Crystal record: GaAl3SbAs3 (Amm2)

GaAl3SbAs3 was modelled from GaAl3As4 (Amm2; itself made from AlAs by substitution) by replacing 25% of the As by Sb in an ordered pattern.

Structure relaxed by r2SCAN in the program VASP. Also run on that structure: the hybrid HSE06 (VASP). Relaxed separately: PBEsol (VASP).

Computing times, on virtual CPUs of a shared server
Method | k-points | One run
r2SCAN (VASP) | 7×4×4 | not given
r2SCAN (GPAW) | 7×4×4 | 2.7 min on 2 CPUs
PBEsol (VASP) | 7×4×4 | not given
r2SCAN+D3(BJ) (GPAW) | 7×4×4 | 2.6 min on 2 CPUs
HSE06 (VASP) | 4×2×2 | not given
One run is the wall time to compute the 8-atom cell from scratch, at fixed geometry with those k-points, plus any analysis of its bands, orbitals and charges, which differs between methods.

The hardness isn't simulated, but is estimated as 0.151 times the shear modulus, by Teter's empirical rule. In tests on known covalent crystals, that was typically within 20% of the measured hardness, and at times 50% off. It leaves out the hardening of real samples by alloying, dopants and other defects.

The crystal is orthorhombic (Amm2). Its primitive cell in POSCAR format:
GaAl3SbAs3
1.0
4.1059 0 0
0 4.1079 5.8054
0 -4.1079 5.8054
Al Ga Sb As
3 1 1 3
Direct
0 0.9893 0.9893
0.5 0.9951 0.5145
0.5 0.5145 0.9951
0 0.501 0.501
0.5 0.1254 0.1254
0 0.1249 0.624
0 0.624 0.1249
0.5 0.6258 0.6258

Ga has 4 As at 2.51 to 2.52 Å.

At 0 K, PBEsol finds no imaginary vibration at the zone centre. Its r2SCAN energy of mixing from GaAl3As4 and GaAl3Sb4 in the Amm2 structure is +46 meV/atom.

Property | Method and value
Band gap (eV) | r2SCAN gives 0.50, HSE06 gives 0.93, PBEsol gives 0.07
Formation energy (eV/atom) | r2SCAN gives −0.456, PBEsol gives −0.289
Volume per atom (Å³) | r2SCAN gives 24.48, PBEsol gives 24.43
Bulk modulus (GPa) | PBEsol gives 64
Vickers hardness estimate (GPa) | PBEsol gives 5.4
Harmonic-mean electron mass (m_e) | r2SCAN gives 0.089

In r2SCAN the gap is direct; the valence edge is mainly Sb p and As p; the conduction edge is mainly Ga s and As s.